Relaxed structures: WMoS2Se2

One point defect at a time was put into WMoS2Se2: S vacancy; Se-on-S antisite; S interstitial. The perfect cell has 24 atoms. Its lattice was held, and the atoms relaxed.

A neutral Se-on-S antisite in WMoS2Se2 (P-6m2), 24-atom cell, relaxed in PBE+D3(BJ):
{"group": "P3m1", "cell": {"a": 6.421, "c": 12.459}, "sites": [["Mo", "1a", 0, 0, 0.0006], ["Mo", "3d", 0.5002, 0.0003, 0.001], ["S", "1a", 0, 0, 0.3751], ["S", "3d", 0, 0.5, 0.6228], ["S", "3d", 0.5003, 0.0006, 0.3728], ["Se", "1a", 0, 0, 0.6356], ["Se", "1c", "2/3", "1/3", 0.1372], ["Se", "1c", "2/3", "1/3", 0.8644], ["Se", "3d", 0.1665, 0.333, 0.1371], ["Se", "3d", 0.1672, 0.3343, 0.8648], ["W", "1c", "2/3", "1/3", 0.498], ["W", "3d", 0.1681, 0.3361, 0.4979]]}

A neutral S interstitial in WMoS2Se2 (P-6m2), 24-atom cell, relaxed in PBE+D3(BJ):
25
Lattice="-6.4214 0 0 3.2107 -5.5611 0 0 0 12.4594" pbc="T T T"
Mo -0.854 -4.215 0.236
Mo 2.353 -4.181 0.274
Mo -2.502 -1.459 0.322
Mo 0.778 -1.454 0.274
Se -2.448 -3.313 1.949
Se 0.742 -3.294 1.939
Se -4.08 -0.485 1.949
Se -0.845 -0.502 1.932
S -2.393 -5.104 4.449
S 0.821 -5.125 4.441
S -3.978 -2.311 4.437
S -0.805 -2.309 4.441
W -0.752 -4.156 5.959
W 2.395 -4.153 5.957
W -2.39 -1.394 6.015
W 0.824 -1.431 5.957
S -2.383 -5.097 7.374
S 0.824 -5.082 7.55
S -4.005 -2.327 7.559
S -0.767 -2.328 7.55
S -3.131 -5.529 9.224
Se -2.471 -3.265 11.02
Se 0.757 -3.285 10.988
Se -4.051 -0.529 11.02
Se -0.909 -0.539 11.201
